Relaxed structures: HfPdSi

Films of HfPdSi with (10-10) faces were cut to different thicknesses. Each has the bulk's composition, and bare surfaces. Indices refer to the conventional cell of the ordered crystal (P-62m). The in-plane lattice was held at the bulk's, and all atoms relaxed.

HfPdSi (P-62m), relaxed in PBEsol:
{"group": "P-62m", "cell": {"a": 6.55, "c": 3.833}, "sites": [["Hf", "3g", 0, 0.4152, 0.5], ["Pd", "3f", 0, 0.7457, 0], ["Si", "1b", 0, 0, 0.5], ["Si", "2c", "1/3", "2/3", 0]]}

The (10-10) surface of HfPdSi (P-62m), 7.6 Å film, relaxed in r2SCAN:
12
Lattice="6.5881 0 0 0 3.8549 0 0 0 18.6726" pbc="T T F"
Si 3.195 0 6.394
Hf 0.542 0 6.631
Pd 4.984 1.927 6.633
Pd 2.47 1.927 7.952
Si 0.083 1.927 8.432
Hf 4.666 0 8.758
Hf 1.372 0 9.915
Si 3.377 1.927 10.241
Pd 5.764 1.927 10.721
Hf 3.837 0 12.042
Pd 1.69 1.927 12.04
Si 6.489 0 12.279

The (10-10) surface of HfPdSi (P-62m), 7.6 Å film, relaxed in PBEsol:
12
Lattice="6.5501 0 0 0 3.8332 0 0 0 18.6726" pbc="T T F"
Si 3.184 0 6.398
Hf 0.53 0 6.641
Pd 4.948 1.917 6.647
Pd 2.459 1.917 7.945
Si 0.083 1.917 8.444
Hf 4.644 0 8.763
Hf 1.369 0 9.91
Si 3.358 1.917 10.229
Pd 5.734 1.917 10.727
Hf 3.805 0 12.032
Pd 1.673 1.917 12.026
Si 6.459 0 12.274

The (10-10) surface of HfPdSi (P-62m), 13.2 Å film, relaxed in r2SCAN:
21
Lattice="6.5881 0 0 0 3.8549 0 0 0 24.3451" pbc="T T F"
Si 3.19 0 6.375
Hf 0.529 0 6.614
Pd 4.99 1.927 6.631
Pd 2.48 1.927 7.904
Si 0.082 1.927 8.419
Hf 4.641 0 8.768
Hf 1.389 0 9.83
Si 3.301 1.927 10.267
Pd 5.737 1.927 10.693
Hf 3.868 0 12.173
Si 6.586 0 12.173
Pd 1.686 1.927 12.173
Pd 5.737 1.927 13.653
Si 3.301 1.927 14.078
Hf 1.389 0 14.515
Hf 4.641 0 15.577
Si 0.082 1.927 15.926
Pd 2.48 1.927 16.441
Hf 0.529 0 17.732
Pd 4.99 1.927 17.714
Si 3.19 0 17.971

The (10-10) surface of HfPdSi (P-62m), 13.2 Å film, relaxed in PBEsol:
21
Lattice="6.5501 0 0 0 3.8332 0 0 0 24.3451" pbc="T T F"
Si 3.177 0 6.399
Hf 0.516 0 6.639
Pd 4.953 1.917 6.66
Pd 2.469 1.917 7.92
Si 0.081 1.917 8.445
Hf 4.619 0 8.79
Hf 1.383 0 9.84
Si 3.283 1.917 10.277
Pd 5.71 1.917 10.713
Si 0.002 0 12.173
Hf 3.844 0 12.173
Pd 1.671 1.917 12.173
Pd 5.71 1.917 13.632
Si 3.283 1.917 14.069
Hf 1.383 0 14.505
Hf 4.619 0 15.555
Si 0.081 1.917 15.9
Pd 2.469 1.917 16.425
Hf 0.516 0 17.707
Pd 4.953 1.917 17.685
Si 3.177 0 17.946

The (10-10) surface of HfPdSi (P-62m), 18.9 Å film, relaxed in r2SCAN:
30
Lattice="6.5881 0 0 0 3.8549 0 0 0 30.0177" pbc="T T F"
Si 3.189 0 6.357
Hf 0.528 0 6.599
Pd 4.987 1.927 6.616
Pd 2.477 1.927 7.885
Si 0.079 1.927 8.404
Hf 4.636 0 8.751
Hf 1.381 0 9.817
Si 3.293 1.927 10.252
Pd 5.731 1.927 10.671
Si 0.002 0 12.161
Hf 3.865 0 12.151
Pd 1.688 1.927 12.172
Pd 5.755 1.927 13.608
Si 3.303 1.927 14.061
Hf 1.378 0 14.526
Hf 4.672 0 15.492
Si 0.009 1.927 15.957
Pd 2.46 1.927 16.41
Pd 4.982 1.927 17.846
Hf 0.571 0 17.867
Si 3.296 0 17.857
Pd 2.437 1.927 19.346
Si 6.587 1.927 19.765
Hf 4.675 0 20.201
Hf 1.342 0 21.267
Si 3.373 1.927 21.614
Pd 5.771 1.927 22.133
Hf 3.822 0 23.419
Pd 1.693 1.927 23.401
Si 6.483 0 23.661

The (10-10) surface of HfPdSi (P-62m), 18.9 Å film, relaxed in PBEsol:
30
Lattice="6.5501 0 0 0 3.8332 0 0 0 30.0177" pbc="T T F"
Si 3.175 0 6.398
Hf 0.514 0 6.64
Pd 4.949 1.917 6.663
Pd 2.465 1.917 7.917
Si 0.079 1.917 8.446
Hf 4.614 0 8.79
Hf 1.376 0 9.844
Si 3.276 1.917 10.279
Pd 5.704 1.917 10.708
Si 0.004 0 12.178
Hf 3.841 0 12.168
Pd 1.671 1.917 12.186
Pd 5.727 1.917 13.609
Si 3.285 1.917 14.066
Hf 1.371 0 14.531
Hf 4.646 0 15.487
Si 0.01 1.917 15.952
Pd 2.452 1.917 16.409
Hf 0.566 0 17.85
Si 3.279 0 17.84
Pd 4.946 1.917 17.832
Pd 2.429 1.917 19.309
Si 0.001 1.917 19.739
Hf 4.651 0 20.174
Hf 1.339 0 21.228
Si 3.354 1.917 21.571
Pd 5.74 1.917 22.1
Hf 3.789 0 23.377
Pd 1.674 1.917 23.355
Si 6.45 0 23.619
